Rb2CdHgSb2 (P-6m2)

The starting structure is a calculated one from the Open Quantum Materials Database.

The geometry is from r2SCAN (VASP, 450 eV cutoff) under symmetry constraints. Values from PBEsol (VASP), the machine-learned potential PET-MAD-S 1.6 and SCAN (VASP) follow a separate relaxation.

Computing times, on virtual CPUs of a shared Intel Xeon server
Method | k-points | One run
r2SCAN (VASP) | 8×8×3 | not given
r2SCAN (GPAW) | 8×8×3 | 5.5 min on 8 CPUs
PBEsol (VASP) | 8×8×3 | not given
mBEEF (VASP) | 8×8×3 | not given
SCAN (VASP) | 8×8×3 | not given
HSE06 (VASP) | 5×5×2 | not given
HSE03 (VASP) | 5×5×2 | not given
PET-MAD-S 1.6 | n/a | under 1 s on 1 CPU
One run is the wall time to compute the 6-atom cell from scratch, at fixed geometry with those k-points, plus any analysis of its bands, orbitals and charges, which differs between methods.

Hexagonal, P-6m2 (No. 187), with a = 4.859 Å, c = 10.988 Å
Rb 2g (0, 0, 0.2487)
Cd 1f (2/3, 1/3, 1/2)
Sb 1d (1/3, 2/3, 1/2), 1e (2/3, 1/3, 0)
Hg 1c (1/3, 2/3, 0)

Property | r2SCAN | PBEsol | PET-MAD-S 1.6 | SCAN
Formation energy (eV/atom) | −0.496 | −0.371 | −0.494 | n/a
Volume per atom (Å³) | 37.45 | 36.37 | 36.91 | 36.69
Bulk modulus (GPa) | n/a | 23 | 24 | n/a
Shear modulus (GPa) | n/a | 14 | 16 | n/a
Debye temperature from elasticity (K) | n/a | 161 | 170 | n/a
Highest TO phonon at Γ (cm⁻¹) | 160 | 162 | 161 | n/a

It has no band gap in r2SCAN.

At 0 K, r2SCAN finds no imaginary vibration at the zone centre.